Relaxed structures: ZnNbF6

One point defect at a time was put into ZnNbF6: F vacancy; F interstitial; Ar interstitial. The perfect cell has 24 atoms. Its lattice was held, and the atoms relaxed.

A neutral F vacancy in ZnNbF6 (P312), 24-atom cell, relaxed in r2SCAN:
23
Lattice="-2.479 -4.2938 4.7968 4.9581 0 4.7968 -2.479 4.2938 4.7968" pbc="T T T"
F -1.659 2.687 3.335
F -1.758 -2.924 3.529
F 0.914 -1.334 3.545
F -1.587 -0.188 3.561
F 3.348 -0.105 3.568
F 0.738 1.463 3.64
Zn 0.012 0.002 4.823
F -0.927 -1.312 6.019
F 1.641 -0.183 6.045
F -0.665 1.457 6.057
Nb 2.563 -1.55 7.163
Nb -2.558 -1.484 7.183
Nb 0.048 2.92 7.194
F 0.975 -1.447 8.339
F -1.493 -0.15 8.297
F 0.737 1.469 8.336
Zn 0.041 -0.053 9.515
Zn 2.087 -3.488 10.251
F -0.867 -1.38 10.791
F -3.284 -0.199 10.767
F 1.578 -0.086 10.801
F -0.723 1.405 10.755
F 1.563 3.022 10.757

A neutral F vacancy in ZnNbF6 (P312), 24-atom cell, relaxed in PBEsol:
23
Lattice="-2.4946 -4.3207 4.778 4.9891 0 4.778 -2.4946 4.3207 4.778" pbc="T T T"
F -1.65 2.664 3.285
F -1.757 -2.921 3.495
F 0.93 -1.337 3.531
F -1.597 -0.188 3.535
F 3.359 -0.114 3.528
F 0.745 1.484 3.627
Zn 0.015 0.004 4.792
F -0.948 -1.322 5.978
F 1.637 -0.19 6.025
F -0.657 1.459 6.033
Nb 2.573 -1.548 7.136
Nb -2.549 -1.482 7.163
Nb 0.042 2.928 7.164
F 0.994 -1.444 8.321
F -1.499 -0.16 8.27
F 0.719 1.472 8.304
Zn 0.047 -0.055 9.498
Zn 2.069 -3.478 10.239
F -3.298 -0.208 10.736
F -0.714 1.425 10.722
F 1.559 3.031 10.724
F -0.886 -1.387 10.752
F 1.594 -0.097 10.773

A neutral F interstitial in ZnNbF6 (P312), 24-atom cell, relaxed in r2SCAN:
25
Lattice="-2.479 -4.2938 4.7968 4.9581 0 4.7968 -2.479 4.2938 4.7968" pbc="T T T"
F -1.578 0.003 3.497
F -1.77 -2.731 3.567
F 0.935 -1.329 3.721
Zn 0.188 0.214 4.585
Zn -2.478 -4.18 4.797
F -0.358 1.865 5.372
F -0.727 -1.118 5.887
F -2.98 -2.508 5.998
F 4.059 -1.224 6.027
F 1.672 0.075 6.036
F -0.97 4.088 6.205
Nb 2.462 -1.307 7.195
Nb -2.209 -1.038 7.188
F -1.421 0.935 7.195
Nb -0.106 2.604 7.202
F -1.574 -2.7 8.022
F -3.926 -1.032 8.185
F 0.871 -1.314 8.354
F 0.781 4.007 8.392
F 0.704 1.361 8.503
F -1.695 -0.451 9.019
Zn 0.008 -0.098 9.806
F 1.718 0.026 10.67
F -0.692 1.537 10.893
F -0.829 -1.409 11.165

A neutral F interstitial in ZnNbF6 (P312), 24-atom cell, relaxed in PBEsol:
25
Lattice="-2.4946 -4.3207 4.778 4.9891 0 4.778 -2.4946 4.3207 4.778" pbc="T T T"
F -1.587 -0.001 3.492
F -1.802 -2.731 3.555
F 0.947 -1.342 3.714
Zn 0.188 0.212 4.544
F -0.339 1.861 5.355
F -0.721 -1.112 5.881
F -2.986 -2.495 5.978
F 4.058 -1.222 6.001
F 1.685 0.058 6.016
F -0.991 4.082 6.182
Nb 2.472 -1.312 7.167
Nb -2.215 -1.034 7.157
F -1.455 0.955 7.167
Nb -0.113 2.608 7.178
F -1.583 -2.707 7.975
F -3.931 -1.01 8.153
F 0.892 -1.315 8.318
F 0.768 4.006 8.356
F 0.702 1.353 8.453
F -1.681 -0.464 8.979
Zn 2.492 -4.204 9.556
Zn 0.01 -0.096 9.79
F 1.736 0.024 10.62
F -0.693 1.548 10.843
F -0.842 -1.424 11.137

A neutral Ar interstitial in ZnNbF6 (P312), 24-atom cell, relaxed in r2SCAN:
25
Lattice="-2.479 -4.2938 4.7968 4.9581 0 4.7968 -2.479 4.2938 4.7968" pbc="T T T"
Zn 0.044 0.011 0.372
F 1.206 -0.078 2.111
F 3.239 -0.081 3.619
F -1.896 -0.202 3.832
Ar 0.536 -1.946 4.011
F 0.381 1.294 4.098
Zn -0.562 0.022 5.34
F -1.14 -1.64 6.184
F 1.353 -0.323 6.259
F -3.182 -0.06 6.319
F -0.959 1.682 6.272
F -3.282 -2.849 6.357
Nb 0.334 3.078 6.902
Nb 2.403 -1.61 7.302
Nb -2.546 -1.474 7.684
F -1.078 -0.225 8.085
F 3.035 2.805 8.248
F 0.746 1.642 8.26
F 3.03 -3.015 8.515
F 0.912 -1.553 8.619
Zn 0.484 0.114 9.557
F -2.752 -0.582 9.679
F -0.62 -1.465 10.647
F 1.392 2.885 10.727
F -0.641 1.11 10.914

A neutral Ar interstitial in ZnNbF6 (P312), 24-atom cell, relaxed in PBEsol:
25
Lattice="-2.4946 -4.3207 4.778 4.9891 0 4.778 -2.4946 4.3207 4.778" pbc="T T T"
Zn -0.131 0.036 0.302
F 1.16 -0.117 1.969
F 3.298 -0.069 3.55
F -1.869 2.875 3.594
F -1.889 -3.019 3.73
F -1.864 -0.221 3.76
Ar 0.553 -1.946 3.943
F 0.447 1.297 4.027
Zn -0.522 -0.015 5.285
F -1.174 -1.669 6.142
F 1.33 -0.321 6.23
F -0.969 1.645 6.18
F -3.223 -0.07 6.323
F -3.33 -2.831 6.379
Nb 0.262 3.062 6.857
Nb 2.374 -1.622 7.3
Nb -2.547 -1.473 7.656
F -1.053 -0.209 7.992
F 0.72 1.665 8.212
F 0.917 -1.572 8.624
Zn 0.391 0.093 9.563
F -2.547 -0.66 9.671
F -0.547 -1.424 10.781
F 1.364 2.893 10.756
F -0.691 1.194 10.869
